Relaxed structures: NiS

Biaxial strain was applied to NiS in the (001) plane. Positive strain is tensile. The atoms and the rest of the lattice relaxed, so that the only stress is the imposed one.

NiS (Fm-3m), -1% biaxial strain in the (001) plane, relaxed in PBEsol (GPAW):
{"group": "I4/mmm", "cell": {"a": 3.259, "c": 4.683}, "sites": [["Ni", "2a", 0, 0, 0], ["S", "2b", 0, 0, 0.5]]}

NiS (Fm-3m), -0.5% biaxial strain in the (001) plane, relaxed in PBEsol (GPAW):
{"group": "I4/mmm", "cell": {"a": 3.276, "c": 4.669}, "sites": [["Ni", "2a", 0, 0, 0], ["S", "2b", 0, 0, 0.5]]}

NiS (Fm-3m), +0.5% biaxial strain in the (001) plane, relaxed in PBEsol (GPAW):
{"group": "I4/mmm", "cell": {"a": 3.309, "c": 4.643}, "sites": [["Ni", "2a", 0, 0, 0], ["S", "2b", 0, 0, 0.5]]}

NiS (Fm-3m), +1% biaxial strain in the (001) plane, relaxed in PBEsol (GPAW):
{"group": "I4/mmm", "cell": {"a": 3.325, "c": 4.63}, "sites": [["Ni", "2a", 0, 0, 0], ["S", "2b", 0, 0, 0.5]]}

NiS (Fm-3m), +1% biaxial strain in the (001) plane, other dimensions held, relaxed in PBEsol (GPAW):
{"group": "I4/mmm", "cell": {"a": 3.325, "c": 4.656}, "sites": [["Ni", "2a", 0, 0, 0], ["S", "2b", 0, 0, 0.5]]}
